Monoclinic Pb6S5 from first principles

The starting structure is a calculated one from the Alexandria database (agm003292849).

How was it computed?
PBEsol: plane-wave DFT (VASP), gave the structure
HSE06: hybrid DFT (VASP), at the PBEsol geometry
PET-OMat-S: machine-learned potential, relaxed for itself
r2SCAN: meta-GGA DFT (VASP), relaxed for itself

Computing times, on virtual CPUs of a shared Intel Xeon server
Method | k-points | One run
PBEsol (VASP) | 5×5×5 | 3.4 min on 2 CPUs
r2SCAN (VASP) | 5×5×5 | 2.6 min on 6 CPUs
TM (VASP) | 5×5×5 | 4 min on 4 CPUs
HSE06 (VASP) | 6×6×6 | 1.9 h on 16 CPUs
PET-OMat-S | n/a | under 1 s on 1 CPU
One run is the wall time to compute the 11-atom cell from scratch, at fixed geometry with those k-points, plus any analysis of its bands, orbitals and charges, which differs between methods. HSE06 (VASP) takes its exact exchange from every second k-point along each axis.

The formation energy's elemental references include the S8 molecule. HSE06 tends to make a metal's bands too wide and its moments too large, so a GGA is often nearer to measurement. The density of states is a broadened average over interpolated bands, and can be 20% or more from the value at the Fermi level itself.

What does the calculation predict?
Property | Method and value
Formation energy (eV/atom) | PBEsol gives −0.416, PET-OMat-S gives −0.410, r2SCAN gives −0.518
Volume per atom (Å³) | PBEsol gives 26.70, PET-OMat-S gives 28.20, r2SCAN gives 27.80
Bulk modulus (GPa) | PET-OMat-S gives 37
Density of states within 0.4 eV of E_F (states/eV per atom) | PBEsol gives 0.21, HSE06 gives 0.13, r2SCAN gives 0.15

It has no band gap in PBEsol, and the states at the Fermi level are mainly Pb p and S p. It has none in HSE06 either.

What is known of its stability?
At 0 K, PET-OMat-S finds no imaginary vibration at the zone centre.

Where are the atoms?
{"space_group": "C2/m (No. 12)", "abc_angstrom": [7.078, 12.286, 7.158], "angles": [90, 109.34, 90], "sites": [["S", "2a", 0, 0, 0], ["S", "4g", 0, 0.3253, 0], ["S", "4h", 0, 0.1655, 0.5], ["Pb", "4i", 0.7406, 0, 0.2507], ["Pb", "8j", 0.2615, 0.1598, 0.2602]]}